Relaxed structures: MgCd5S4Se2

In MgCd5S4Se2, every Mg atom was replaced by Be or Zn. Each began in the structure of MgCd5S4Se2, and the atoms and the lattice relaxed within its symmetry.

MgCd5S4Se2 (Cm), relaxed in r2SCAN (our DFT code):
{"group": "Cm", "cell": {"a": 15.47, "b": 4.197, "c": 9.981, "beta": 105.2}, "sites": [["Cd", "2a", 0.1126, 0.5, 0.7167], ["Cd", "2a", 0.2219, 0, 0.4398], ["Cd", "2a", 0.2741, 0, 0.0526], ["Cd", "2a", 0.3834, 0.5, 0.7771], ["Cd", "2a", 0.4448, 0.5, 0.3981], ["Mg", "2a", 0.0631, 0.5, 0.1164], ["S", "2a", 0.0991, 0, 0.5689], ["S", "2a", 0.1493, 0, 0.1785], ["S", "2a", 0.2603, 0.5, 0.9033], ["S", "2a", 0.3165, 0.5, 0.5145], ["Se", "2a", 0.4332, 0, 0.2344], ["Se", "2a", 0.4876, 0, 0.8536]]}

MgCd5S4Se2 (Cm), relaxed in AM05 (SIESTA):
{"group": "Cm", "cell": {"a": 15.452, "b": 4.198, "c": 9.964, "beta": 105.13}, "sites": [["Cd", "2a", 0.1132, 0.5, 0.7159], ["Cd", "2a", 0.2223, 0, 0.4407], ["Cd", "2a", 0.2738, 0, 0.0519], ["Cd", "2a", 0.3829, 0.5, 0.7766], ["Cd", "2a", 0.4447, 0.5, 0.399], ["Mg", "2a", 0.0634, 0.5, 0.1165], ["S", "2a", 0.0991, 0, 0.5687], ["S", "2a", 0.1508, 0, 0.1799], ["S", "2a", 0.2601, 0.5, 0.9032], ["S", "2a", 0.3162, 0.5, 0.5148], ["Se", "2a", 0.4323, 0, 0.2352], ["Se", "2a", 0.4872, 0, 0.8516]]}

BeCd5S4Se2 (Cm), relaxed in PBEsol (our DFT code):
{"group": "Cm", "cell": {"a": 15.109, "b": 4.019, "c": 9.747, "beta": 105.41}, "sites": [["Be", "2a", 0.0571, 0.5, 0.1142], ["Cd", "2a", 0.1135, 0.5, 0.7246], ["Cd", "2a", 0.2184, 0, 0.4306], ["Cd", "2a", 0.2675, 0, 0.0593], ["Cd", "2a", 0.3882, 0.5, 0.7817], ["Cd", "2a", 0.4481, 0.5, 0.3901], ["S", "2a", 0.0999, 0, 0.5698], ["S", "2a", 0.1316, 0, 0.1678], ["S", "2a", 0.2635, 0.5, 0.9061], ["S", "2a", 0.321, 0.5, 0.5129], ["Se", "2a", 0.4404, 0, 0.2179], ["Se", "2a", 0.4969, 0, 0.8789]]}

ZnCd5S4Se2 (Cm), relaxed in PBEsol (our DFT code):
{"group": "Cm", "cell": {"a": 15.267, "b": 4.104, "c": 9.857, "beta": 105.37}, "sites": [["Cd", "2a", 0.1133, 0.5, 0.719], ["Cd", "2a", 0.2208, 0, 0.4366], ["Cd", "2a", 0.2711, 0, 0.0541], ["Cd", "2a", 0.385, 0.5, 0.7792], ["Cd", "2a", 0.4461, 0.5, 0.396], ["S", "2a", 0.0997, 0, 0.5687], ["S", "2a", 0.1431, 0, 0.1749], ["S", "2a", 0.2615, 0.5, 0.9039], ["S", "2a", 0.3184, 0.5, 0.5144], ["Se", "2a", 0.4349, 0, 0.2289], ["Se", "2a", 0.4914, 0, 0.862], ["Zn", "2a", 0.0606, 0.5, 0.1163]]}

ZnCd5S4Se2 (Cm), relaxed in AM05 (SIESTA):
{"group": "Cm", "cell": {"a": 15.365, "b": 4.14, "c": 9.92, "beta": 105.32}, "sites": [["Cd", "2a", 0.1138, 0.5, 0.718], ["Cd", "2a", 0.2211, 0, 0.4372], ["Cd", "2a", 0.2709, 0, 0.0534], ["Cd", "2a", 0.385, 0.5, 0.7794], ["Cd", "2a", 0.4457, 0.5, 0.3963], ["S", "2a", 0.0995, 0, 0.5684], ["S", "2a", 0.1438, 0, 0.1757], ["S", "2a", 0.2613, 0.5, 0.9039], ["S", "2a", 0.318, 0.5, 0.5148], ["Se", "2a", 0.4344, 0, 0.2294], ["Se", "2a", 0.4914, 0, 0.8608], ["Zn", "2a", 0.0612, 0.5, 0.1166]]}
